Relaxed structures: CaYCuTe3

In CaYCuTe3, one Y atom in 6 was replaced by Zr or Ba. All runs used one cell of 36 atoms, in which the atoms and the lattice relaxed.

CaYCuTe3 (Cmcm), relaxed in r2SCAN (our DFT code):
{"group": "Cmcm", "cell": {"a": 4.256, "b": 14.211, "c": 11.375}, "sites": [["Ca", "4c", 0, 0.2393, 0.25], ["Cu", "4c", 0, 0.4747, 0.75], ["Te", "4c", 0, 0.0876, 0.75], ["Te", "8f", 0, 0.357, 0.5723], ["Y", "4a", 0, 0, 0]]}

CaYCuTe3 (Cmcm), relaxed in PBEsol (our DFT code):
{"group": "Cmcm", "cell": {"a": 4.191, "b": 13.977, "c": 11.146}, "sites": [["Ca", "4c", 0, 0.239, 0.25], ["Cu", "4c", 0, 0.4734, 0.75], ["Te", "4c", 0, 0.0878, 0.75], ["Te", "8f", 0, 0.354, 0.5699], ["Y", "4a", 0, 0, 0]]}

CaYCuTe3 (Cmcm), relaxed in HSE06 (our DFT code):
{"group": "Cmcm", "cell": {"a": 4.26, "b": 14.212, "c": 11.325}, "sites": [["Ca", "4c", 0, 0.2391, 0.25], ["Cu", "4c", 0, 0.4752, 0.75], ["Te", "4c", 0, 0.0887, 0.75], ["Te", "8f", 0, 0.3568, 0.5701], ["Y", "4a", 0, 0, 0]]}

CaYCuTe3 (Cmcm), relaxed in rev-vdW-DF2 (CP2K):
{"group": "Cmcm", "cell": {"a": 4.241, "b": 14.24, "c": 11.264}, "sites": [["Ca", "4c", 0, 0.2374, 0.25], ["Cu", "4c", 0, 0.4723, 0.75], ["Te", "4c", 0, 0.0903, 0.75], ["Te", "8f", 0, 0.3547, 0.5677], ["Y", "4a", 0, 0, 0]]}

Zr substituting for Y in CaYCuTe3 (Cmcm), 1 in 6, relaxed in r2SCAN (our DFT code):
{"group": "C2/m", "cell": {"a": 14.267, "b": 12.677, "c": 11.284, "beta": 92.82}, "sites": [["Ca", "4i", 0.2419, 0, 0.7698], ["Ca", "8j", 0.2375, 0.3323, 0.7711], ["Cu", "4i", 0.0235, 0.5, 0.7507], ["Cu", "8j", 0.0255, 0.1659, 0.7531], ["Te", "4i", 0.086, 0, 0.2477], ["Te", "4i", 0.1418, 0.5, 0.9383], ["Te", "4i", 0.1435, 0.5, 0.5828], ["Te", "8j", 0.0881, 0.3319, 0.2548], ["Te", "8j", 0.1412, 0.1602, 0.9412], ["Te", "8j", 0.143, 0.1661, 0.5828], ["Y", "2c", 0, 0, 0.5], ["Y", "4g", 0, 0.3297, 0], ["Y", "4h", 0, 0.3335, 0.5], ["Zr", "2a", 0, 0, 0]]}

Zr substituting for Y in CaYCuTe3 (Cmcm), 1 in 6, relaxed in PBEsol (our DFT code):
{"group": "C2/m", "cell": {"a": 14.031, "b": 12.473, "c": 11.068, "beta": 92.34}, "sites": [["Ca", "4i", 0.2415, 0, 0.7659], ["Ca", "8j", 0.2359, 0.332, 0.7682], ["Cu", "4i", 0.0245, 0.5, 0.7505], ["Cu", "8j", 0.0273, 0.1653, 0.7533], ["Te", "4i", 0.0865, 0, 0.2477], ["Te", "4i", 0.1442, 0.5, 0.939], ["Te", "4i", 0.1465, 0.5, 0.579], ["Te", "8j", 0.0883, 0.3313, 0.2544], ["Te", "8j", 0.1441, 0.1597, 0.9421], ["Te", "8j", 0.1461, 0.1661, 0.5786], ["Y", "2c", 0, 0, 0.5], ["Y", "4g", 0, 0.3295, 0], ["Y", "4h", 0, 0.3335, 0.5], ["Zr", "2a", 0, 0, 0]]}

Zr substituting for Y in CaYCuTe3 (Cmcm), 1 in 6, relaxed in HSE06 (our DFT code):
{"group": "C2/m", "cell": {"a": 14.261, "b": 12.698, "c": 11.243, "beta": 93.33}, "sites": [["Ca", "4i", 0.2423, 0, 0.7723], ["Ca", "8j", 0.2378, 0.3323, 0.7733], ["Cu", "4i", 0.0224, 0.5, 0.7509], ["Cu", "8j", 0.0252, 0.1662, 0.753], ["Te", "4i", 0.0866, 0, 0.2479], ["Te", "4i", 0.1419, 0.5, 0.9416], ["Te", "4i", 0.1434, 0.5, 0.5827], ["Te", "8j", 0.0892, 0.3315, 0.2557], ["Te", "8j", 0.1416, 0.1599, 0.9449], ["Te", "8j", 0.1432, 0.166, 0.5823], ["Y", "2c", 0, 0, 0.5], ["Y", "4g", 0, 0.3293, 0], ["Y", "4h", 0, 0.3334, 0.5], ["Zr", "2a", 0, 0, 0]]}

Zr substituting for Y in CaYCuTe3 (Cmcm), 1 in 6, relaxed in rev-vdW-DF2 (CP2K):
{"group": "C2/m", "cell": {"a": 14.275, "b": 12.636, "c": 11.198, "beta": 92.01}, "sites": [["Ca", "4i", 0.2396, 0, 0.7648], ["Ca", "8j", 0.2341, 0.3323, 0.7659], ["Cu", "4i", 0.0244, 0.5, 0.7472], ["Cu", "8j", 0.0285, 0.1652, 0.7526], ["Te", "4i", 0.0885, 0, 0.2476], ["Te", "4i", 0.1428, 0.5, 0.9384], ["Te", "4i", 0.1463, 0.5, 0.5749], ["Te", "8j", 0.0907, 0.3309, 0.2537], ["Te", "8j", 0.1439, 0.1604, 0.9426], ["Te", "8j", 0.1456, 0.1661, 0.5751], ["Y", "2c", 0, 0, 0.5], ["Y", "4g", 0, 0.3294, 0], ["Y", "4h", 0, 0.3335, 0.5], ["Zr", "2a", 0, 0, 0]]}

Ba substituting for Y in CaYCuTe3 (Cmcm), 1 in 6, relaxed in r2SCAN (our DFT code):
{"group": "C2/m", "cell": {"a": 14.214, "b": 12.852, "c": 11.63, "beta": 91.97}, "sites": [["Ba", "2a", 0, 0, 0], ["Ca", "4i", 0.2366, 0, 0.2618], ["Ca", "8j", 0.2427, 0.3359, 0.2706], ["Cu", "4i", 0.0275, 0.5, 0.2517], ["Cu", "8j", 0.0258, 0.1693, 0.2561], ["Te", "4i", 0.0869, 0, 0.7397], ["Te", "4i", 0.1415, 0.5, 0.4359], ["Te", "4i", 0.1428, 0.5, 0.0818], ["Te", "8j", 0.0851, 0.3352, 0.7517], ["Te", "8j", 0.1433, 0.167, 0.4368], ["Te", "8j", 0.1488, 0.1808, 0.0936], ["Y", "2c", 0, 0, 0.5], ["Y", "4g", 0, 0.3349, 0], ["Y", "4h", 0, 0.3325, 0.5]]}

Ba substituting for Y in CaYCuTe3 (Cmcm), 1 in 6, relaxed in PBEsol (our DFT code):
{"group": "C2/m", "cell": {"a": 13.959, "b": 12.645, "c": 11.397, "beta": 91.56}, "sites": [["Ba", "2a", 0, 0, 0], ["Ca", "4i", 0.2368, 0, 0.2594], ["Ca", "8j", 0.2437, 0.3361, 0.2685], ["Cu", "4i", 0.0303, 0.5, 0.2522], ["Cu", "8j", 0.0272, 0.1693, 0.2571], ["Te", "4i", 0.0866, 0, 0.7397], ["Te", "4i", 0.1449, 0.5, 0.4379], ["Te", "4i", 0.1471, 0.5, 0.0785], ["Te", "8j", 0.0849, 0.3357, 0.7515], ["Te", "8j", 0.1467, 0.167, 0.4379], ["Te", "8j", 0.1515, 0.1806, 0.0899], ["Y", "2c", 0, 0, 0.5], ["Y", "4g", 0, 0.3356, 0], ["Y", "4h", 0, 0.3324, 0.5]]}

Ba substituting for Y in CaYCuTe3 (Cmcm), 1 in 6, relaxed in HSE06 (our DFT code):
{"group": "C2/m", "cell": {"a": 14.255, "b": 12.871, "c": 11.556, "beta": 92.49}, "sites": [["Ba", "2a", 0, 0, 0], ["Ca", "4i", 0.2374, 0, 0.2641], ["Ca", "8j", 0.2428, 0.3357, 0.273], ["Cu", "4i", 0.0268, 0.5, 0.2521], ["Cu", "8j", 0.0241, 0.1691, 0.2558], ["Te", "4i", 0.0889, 0, 0.7402], ["Te", "4i", 0.142, 0.5, 0.4399], ["Te", "4i", 0.1426, 0.5, 0.0814], ["Te", "8j", 0.0868, 0.3355, 0.7521], ["Te", "8j", 0.1432, 0.1671, 0.4398], ["Te", "8j", 0.1485, 0.1812, 0.0939], ["Y", "2c", 0, 0, 0.5], ["Y", "4g", 0, 0.3351, 0], ["Y", "4h", 0, 0.3329, 0.5]]}

Ba substituting for Y in CaYCuTe3 (Cmcm), 1 in 6, relaxed in rev-vdW-DF2 (CP2K):
{"group": "C2/m", "cell": {"a": 14.286, "b": 12.796, "c": 11.502, "beta": 91.81}, "sites": [["Ba", "2a", 0, 0, 0], ["Ca", "4i", 0.2353, 0, 0.2612], ["Ca", "8j", 0.2402, 0.3356, 0.2701], ["Cu", "4i", 0.032, 0.5, 0.2508], ["Cu", "8j", 0.0275, 0.1671, 0.2543], ["Te", "4i", 0.0914, 0, 0.7392], ["Te", "4i", 0.1436, 0.5, 0.4408], ["Te", "4i", 0.146, 0.5, 0.0755], ["Te", "8j", 0.087, 0.3355, 0.7519], ["Te", "8j", 0.1449, 0.1669, 0.4397], ["Te", "8j", 0.1516, 0.1811, 0.0882], ["Y", "2c", 0, 0, 0.5], ["Y", "4g", 0, 0.3353, 0], ["Y", "4h", 0, 0.3325, 0.5]]}
